Relaxed structures: AuGaTe2

In AuGaTe2, a fraction x of the Ga atoms was replaced by In. Every composition used one cell of 8 atoms with 2 of these sites, and the atoms and the lattice relaxed.

AuGaTe2 (P1), relaxed in HSE06+D3(BJ):
8
Lattice="-4.3003 -0.0237 0.061 0.7071 -7.1384 0.0325 1.5561 3.6801 6.9711" pbc="T T T"
Te -0.272 -4.556 0.128
Ga -2.263 -5.609 1.363
Au 0.885 -3.485 2.314
Te -3.119 0.425 3.665
Te -1.308 -2.736 3.787
Ga -1.054 1.996 4.375
Au -2.043 -3.381 6.807
Te -0.625 2.157 6.915

Au2InGaTe4 (P1), relaxed in rVV10 (doubtful: two programs disagree under rVV10):
8
Lattice="-4.4904 0.0338 -0.0078 0.8387 -7.5759 -0.0237 1.6957 3.9493 7.4349" pbc="T T T"
Te -0.171 -4.926 0.101
Ga -2.279 -5.844 1.42
Au 1.027 -3.701 2.319
Te -1.288 -2.788 3.73
Te -3.225 0.446 3.786
In -1.031 2.216 4.607
Au -1.937 -3.498 7.371
Te -0.607 2.421 7.4

AuInTe2 (P1), relaxed in r2SCAN+D3(BJ):
8
Lattice="-4.4015 0.0208 0.189 0.7964 -7.5872 0.1112 1.352 3.7983 7.217" pbc="T T T"
Te -2.074 -1.432 0.34
Te -0.199 -4.847 0.451
In -2.339 -6.48 1.408
Au -3.381 -3.698 2.671
Te -3.321 0.493 4.06
Te -1.471 -2.789 4.223
In -1.057 2.269 4.659
Au 1.769 -3.722 6.254

AuInTe2 (P1), relaxed in rVV10:
8
Lattice="-4.5196 0.015 0.2182 0.8027 -7.516 0.0059 1.3532 3.8644 7.3897" pbc="T T T"
Te -2.095 -1.485 0.348
Te -0.242 -4.72 0.376
In -2.421 -6.415 1.356
Au -3.5 -3.587 2.677
Te -3.43 0.457 4.178
Te -1.557 -2.648 4.262
In -1.111 2.267 4.784
Au 1.785 -3.59 6.313

AuInTe2 (P1), relaxed in HSE06+D3(BJ):
8
Lattice="-4.3985 0.0188 -0.0655 0.7935 -7.1803 -0.0586 1.7709 3.8008 7.2331" pbc="T T T"
Te -0.048 -4.466 0.144
Te -2.115 -1.332 0.054
In -2.179 -5.901 1.183
Au 1.003 -3.523 2.424
Te -1.299 -2.559 3.669
Te -3.213 0.382 3.863
In -1.058 2.095 4.608
Au -1.842 -3.171 6.311
